Crystal record: ZrSn5O3 (P31m)

ZrSn5O3 was built from Ti2O (P-3m1) by replacing 16.7% of the Ti by Zr in an ordered pattern, then replacing Ti by Ag, then replacing Ag by Sn.

We optimised the atoms and lattice with plane-wave r2SCAN in our DFT code, keeping the symmetry. For comparison we relaxed it with the machine-learned potential PET-OMat-S and vdW-DF2 (VASP).

Computing times, on virtual CPUs of a shared AMD EPYC server
Method | k-points | One run
r2SCAN (our DFT code) | 6×7×7 | 76 s on 1 CPU
vdW-DF2 (VASP) | 6×7×7 | not given
r2SCAN (our DFT code, second run) | 6×7×7 | 67 s on 1 CPU
PET-OMat-S | n/a | under 1 s on 1 CPU
One run is the wall time to compute the 9-atom cell from scratch, at fixed geometry with those k-points, plus any analysis of its bands, orbitals and charges, which differs between methods.

An atom moved by 1.3 Å as the cell relaxed, so its bonds may not be those that it was built with. The cell's proportions changed by 40% as it relaxed. r2SCAN: This metal's phonons change too much with the k-mesh or smearing to give. vdW-DF2 is the second nonlocal van der Waals functional, made for molecules. The density of states is a broadened average over interpolated bands, and can be 20% or more from the value at the Fermi level itself.

Property | Method and value
Formation energy (eV/atom) | r2SCAN gives −0.975, vdW-DF2 gives −1.127
Volume per atom (Å³) | r2SCAN gives 22.86, PET-OMat-S gives 23.48, vdW-DF2 gives 26.56
Density of states at E_F (states/eV per atom) | r2SCAN gives 0.43, vdW-DF2 gives 0.55

It has no band gap in r2SCAN, and the states at the Fermi level are mainly Sn p. With 8×9×9 k-points in place of 6×7×7, r2SCAN gives a density of states at E_F of 0.54 states/eV per atom.

At 0 K, PBEsol in our DFT code finds a vibration that is very soft or unstable.

data_ZrSn5O3
_symmetry_space_group_name_H-M 'P31m'
_symmetry_Int_Tables_number 157
_cell_length_a 5.47
_cell_length_b 5.47
_cell_length_c 7.94
_cell_angle_alpha 90
_cell_angle_beta 90
_cell_angle_gamma 120
loop_
_atom_site_label
_atom_site_fract_x
_atom_site_fract_y
_atom_site_fract_z
O1 0 0.324 0.1284
Zr1 0 0 0.0194
Sn1 0.3333 0.6667 0.2884
Sn2 0 0.6687 0.6729